Relaxed structures: Ga3NPAs

In Ga3NPAs, one P atom in 4 was replaced by Si, S or Se. All runs used one cell of 24 atoms, in which the atoms and the lattice relaxed.

Si substituting for P in Ga3NPAs (P3m1), 1 in 4, relaxed in PBE (VASP):
{"group": "P3m1", "cell": {"a": 7.464, "c": 9.318}, "sites": [["As", "1c", "2/3", "1/3", 0.4305], ["As", "3d", 0.1674, 0.3349, 0.4344], ["Ga", "1a", 0, 0, 0.3254], ["Ga", "1b", "1/3", "2/3", 0.9737], ["Ga", "1c", "2/3", "1/3", 0.698], ["Ga", "3d", 0.0001, 0.5, 0.3206], ["Ga", "3d", 0.1684, 0.3368, 0.701], ["Ga", "3d", 0.332, 0.166, 0.9671], ["N", "1b", "1/3", "2/3", 0.7613], ["N", "3d", 0.3385, 0.1692, 0.7551], ["P", "3d", 0.5008, 0.0017, 0.068], ["Si", "1a", 0, 0, 0.0728]]}

S substituting for P in Ga3NPAs (P3m1), 1 in 4, relaxed in PBE (VASP):
{"group": "P3m1", "cell": {"a": 7.534, "c": 9.239}, "sites": [["As", "1c", "2/3", "1/3", 0.4309], ["As", "3d", 0.1682, 0.3363, 0.4301], ["Ga", "1a", 0, 0, 0.3342], ["Ga", "1b", "1/3", "2/3", 0.9656], ["Ga", "1c", "2/3", "1/3", 0.7007], ["Ga", "3d", 0.166, 0.332, 0.7019], ["Ga", "3d", 0.3445, 0.1723, 0.9667], ["Ga", "3d", 0.5007, 0.0013, 0.3245], ["N", "1b", "1/3", "2/3", 0.7542], ["N", "3d", 0.3272, 0.1636, 0.757], ["P", "3d", 0.0035, 0.5018, 0.0682], ["S", "1a", 0, 0, 0.0688]]}

Se substituting for P in Ga3NPAs (P3m1), 1 in 4, relaxed in PBE (VASP):
{"group": "P3m1", "cell": {"a": 7.565, "c": 9.282}, "sites": [["As", "1c", "2/3", "1/3", 0.4293], ["As", "3d", 0.1703, 0.3406, 0.4316], ["Ga", "1a", 0, 0, 0.3478], ["Ga", "1b", "1/3", "2/3", 0.9668], ["Ga", "1c", "2/3", "1/3", 0.6982], ["Ga", "3d", 0.1677, 0.3353, 0.7022], ["Ga", "3d", 0.3509, 0.1755, 0.9637], ["Ga", "3d", 0.5012, 0.0024, 0.3232], ["N", "1b", "1/3", "2/3", 0.7564], ["N", "3d", 0.3314, 0.1657, 0.755], ["P", "3d", 0.0029, 0.5014, 0.0673], ["Se", "1a", 0, 0, 0.0728]]}
